Relaxed structures: K2CdBr2Cl2

Biaxial strain was applied to K2CdBr2Cl2 in the (001) plane. Positive strain is tensile. Indices refer to the conventional cell of the ordered crystal (C2/m). The atoms and the rest of the lattice relaxed, so that the only stress is the imposed one.

K2CdBr2Cl2 (C2/m), relaxed in MS0 (VASP):
{"group": "C2/m", "cell": {"a": 14.571, "b": 4.175, "c": 8.303, "beta": 120.36}, "sites": [["Br", "4i", 0.1557, 0.5, 0.0963], ["Cd", "2a", 0, 0, 0], ["Cl", "4i", 0.0331, 0, 0.3326], ["K", "4i", 0.1425, 0.5, 0.6761]]}

K2CdBr2Cl2 (C2/m), -0.75% biaxial strain in the (001) plane, relaxed in HSE06 (our DFT code):
{"group": "C2/m", "cell": {"a": 14.577, "b": 4.153, "c": 8.324, "beta": 120.11}, "sites": [["Br", "4i", 0.1546, 0.5, 0.0948], ["Cd", "2a", 0, 0, 0], ["Cl", "4i", 0.0327, 0, 0.3308], ["K", "4i", 0.1425, 0.5, 0.6761]]}

K2CdBr2Cl2 (C2/m), -0.75% biaxial strain in the (001) plane, relaxed in PBEsol (our DFT code):
{"group": "C2/m", "cell": {"a": 14.162, "b": 4.079, "c": 8.226, "beta": 119.36}, "sites": [["Br", "4i", 0.1552, 0.5, 0.0886], ["Cd", "2a", 0, 0, 0], ["Cl", "4i", 0.0348, 0, 0.3338], ["K", "4i", 0.1425, 0.5, 0.6734]]}

K2CdBr2Cl2 (C2/m), -0.75% biaxial strain in the (001) plane, relaxed in r2SCAN (our DFT code):
{"group": "C2/m", "cell": {"a": 14.296, "b": 4.114, "c": 8.322, "beta": 119.64}, "sites": [["Br", "4i", 0.1559, 0.5, 0.0897], ["Cd", "2a", 0, 0, 0], ["Cl", "4i", 0.0358, 0, 0.3334], ["K", "4i", 0.1418, 0.5, 0.6732]]}

K2CdBr2Cl2 (C2/m), -0.75% biaxial strain in the (001) plane, relaxed in MS0 (VASP):
{"group": "C2/m", "cell": {"a": 14.454, "b": 4.144, "c": 8.327, "beta": 119.94}, "sites": [["Br", "4i", 0.1559, 0.5, 0.0931], ["Cd", "2a", 0, 0, 0], ["Cl", "4i", 0.0344, 0, 0.3331], ["K", "4i", 0.1422, 0.5, 0.6745]]}

K2CdBr2Cl2 (C2/m), -0.75% biaxial strain in the (001) plane, relaxed in LDA (CP2K):
{"group": "C2/m", "cell": {"a": 13.536, "b": 4.022, "c": 8.129, "beta": 118.28}, "sites": [["Br", "4i", 0.1592, 0.5, 0.0796], ["Cd", "2a", 0, 0, 0], ["Cl", "4i", 0.0389, 0, 0.3386], ["K", "4i", 0.1431, 0.5, 0.6668]]}

K2CdBr2Cl2 (C2/m), -1.5% biaxial strain in the (001) plane, relaxed in HSE06 (our DFT code):
{"group": "C2/m", "cell": {"a": 14.467, "b": 4.122, "c": 8.35, "beta": 119.7}, "sites": [["Br", "4i", 0.1548, 0.5, 0.0917], ["Cd", "2a", 0, 0, 0], ["Cl", "4i", 0.0339, 0, 0.3313], ["K", "4i", 0.1421, 0.5, 0.6746]]}

K2CdBr2Cl2 (C2/m), -1.5% biaxial strain in the (001) plane, relaxed in PBEsol (our DFT code):
{"group": "C2/m", "cell": {"a": 14.055, "b": 4.048, "c": 8.253, "beta": 118.95}, "sites": [["Br", "4i", 0.1556, 0.5, 0.0852], ["Cd", "2a", 0, 0, 0], ["Cl", "4i", 0.0361, 0, 0.3341], ["K", "4i", 0.1424, 0.5, 0.6717]]}

K2CdBr2Cl2 (C2/m), -1.5% biaxial strain in the (001) plane, relaxed in r2SCAN (our DFT code):
{"group": "C2/m", "cell": {"a": 14.187, "b": 4.083, "c": 8.347, "beta": 119.23}, "sites": [["Br", "4i", 0.1562, 0.5, 0.0865], ["Cd", "2a", 0, 0, 0], ["Cl", "4i", 0.0372, 0, 0.3338], ["K", "4i", 0.1417, 0.5, 0.6716]]}

K2CdBr2Cl2 (C2/m), -1.5% biaxial strain in the (001) plane, relaxed in MS0 (VASP):
{"group": "C2/m", "cell": {"a": 14.345, "b": 4.112, "c": 8.353, "beta": 119.53}, "sites": [["Br", "4i", 0.1562, 0.5, 0.0898], ["Cd", "2a", 0, 0, 0], ["Cl", "4i", 0.0358, 0, 0.3336], ["K", "4i", 0.142, 0.5, 0.673]]}

K2CdBr2Cl2 (C2/m), -1.5% biaxial strain in the (001) plane, relaxed in LDA (CP2K):
{"group": "C2/m", "cell": {"a": 13.433, "b": 3.991, "c": 8.158, "beta": 117.9}, "sites": [["Br", "4i", 0.1597, 0.5, 0.0768], ["Cd", "2a", 0, 0, 0], ["Cl", "4i", 0.0402, 0, 0.3388], ["K", "4i", 0.1432, 0.5, 0.6653]]}

K2CdBr2Cl2 (C2/m), -2.25% biaxial strain in the (001) plane, relaxed in HSE06 (our DFT code):
{"group": "C2/m", "cell": {"a": 14.357, "b": 4.09, "c": 8.376, "beta": 119.29}, "sites": [["Br", "4i", 0.1551, 0.5, 0.0886], ["Cd", "2a", 0, 0, 0], ["Cl", "4i", 0.0352, 0, 0.3317], ["K", "4i", 0.1419, 0.5, 0.673]]}

K2CdBr2Cl2 (C2/m), -2.25% biaxial strain in the (001) plane, relaxed in PBEsol (our DFT code):
{"group": "C2/m", "cell": {"a": 13.948, "b": 4.017, "c": 8.28, "beta": 118.54}, "sites": [["Br", "4i", 0.1561, 0.5, 0.082], ["Cd", "2a", 0, 0, 0], ["Cl", "4i", 0.0375, 0, 0.3344], ["K", "4i", 0.1423, 0.5, 0.67]]}

K2CdBr2Cl2 (C2/m), -2.25% biaxial strain in the (001) plane, relaxed in r2SCAN (our DFT code):
{"group": "C2/m", "cell": {"a": 14.079, "b": 4.052, "c": 8.374, "beta": 118.83}, "sites": [["Br", "4i", 0.1566, 0.5, 0.0834], ["Cd", "2a", 0, 0, 0], ["Cl", "4i", 0.0385, 0, 0.3342], ["K", "4i", 0.1416, 0.5, 0.67]]}

K2CdBr2Cl2 (C2/m), -2.25% biaxial strain in the (001) plane, relaxed in MS0 (VASP):
{"group": "C2/m", "cell": {"a": 14.235, "b": 4.081, "c": 8.381, "beta": 119.13}, "sites": [["Br", "4i", 0.1564, 0.5, 0.0865], ["Cd", "2a", 0, 0, 0], ["Cl", "4i", 0.0372, 0, 0.3341], ["K", "4i", 0.1418, 0.5, 0.6714]]}

K2CdBr2Cl2 (C2/m), -2.25% biaxial strain in the (001) plane, relaxed in LDA (CP2K):
{"group": "C2/m", "cell": {"a": 13.331, "b": 3.961, "c": 8.187, "beta": 117.52}, "sites": [["Br", "4i", 0.1602, 0.5, 0.0742], ["Cd", "2a", 0, 0, 0], ["Cl", "4i", 0.0415, 0, 0.3389], ["K", "4i", 0.1434, 0.5, 0.6637]]}

K2CdBr2Cl2 (C2/m), -2.25% biaxial strain in the (001) plane, other dimensions held, relaxed in HSE06 (our DFT code):
{"group": "C2/m", "cell": {"a": 14.357, "b": 4.09, "c": 8.254, "beta": 119.95}, "sites": [["Br", "4i", 0.1559, 0.5, 0.0915], ["Cd", "2a", 0, 0, 0], ["Cl", "4i", 0.0364, 0, 0.3349], ["K", "4i", 0.1424, 0.5, 0.6738]]}

K2CdBr2Cl2 (C2/m), -2.25% biaxial strain in the (001) plane, other dimensions held, relaxed in PBEsol (our DFT code):
{"group": "C2/m", "cell": {"a": 13.948, "b": 4.017, "c": 8.157, "beta": 119.24}, "sites": [["Br", "4i", 0.1569, 0.5, 0.0854], ["Cd", "2a", 0, 0, 0], ["Cl", "4i", 0.0384, 0, 0.3374], ["K", "4i", 0.1427, 0.5, 0.6708]]}

K2CdBr2Cl2 (C2/m), -2.25% biaxial strain in the (001) plane, other dimensions held, relaxed in r2SCAN (our DFT code):
{"group": "C2/m", "cell": {"a": 14.08, "b": 4.052, "c": 8.25, "beta": 119.5}, "sites": [["Br", "4i", 0.1574, 0.5, 0.0867], ["Cd", "2a", 0, 0, 0], ["Cl", "4i", 0.0395, 0, 0.3371], ["K", "4i", 0.1418, 0.5, 0.671]]}

K2CdBr2Cl2 (C2/m), -2.25% biaxial strain in the (001) plane, other dimensions held, relaxed in MS0 (VASP):
{"group": "C2/m", "cell": {"a": 14.236, "b": 4.081, "c": 8.258, "beta": 119.78}, "sites": [["Br", "4i", 0.1573, 0.5, 0.09], ["Cd", "2a", 0, 0, 0], ["Cl", "4i", 0.038, 0, 0.3367], ["K", "4i", 0.1422, 0.5, 0.6724]]}

K2CdBr2Cl2 (C2/m), -2.25% biaxial strain in the (001) plane, other dimensions held, relaxed in LDA (CP2K):
{"group": "C2/m", "cell": {"a": 13.331, "b": 3.961, "c": 8.061, "beta": 118.14}, "sites": [["Br", "4i", 0.1609, 0.5, 0.0771], ["Cd", "2a", 0, 0, 0], ["Cl", "4i", 0.0423, 0, 0.3416], ["K", "4i", 0.1436, 0.5, 0.6645]]}
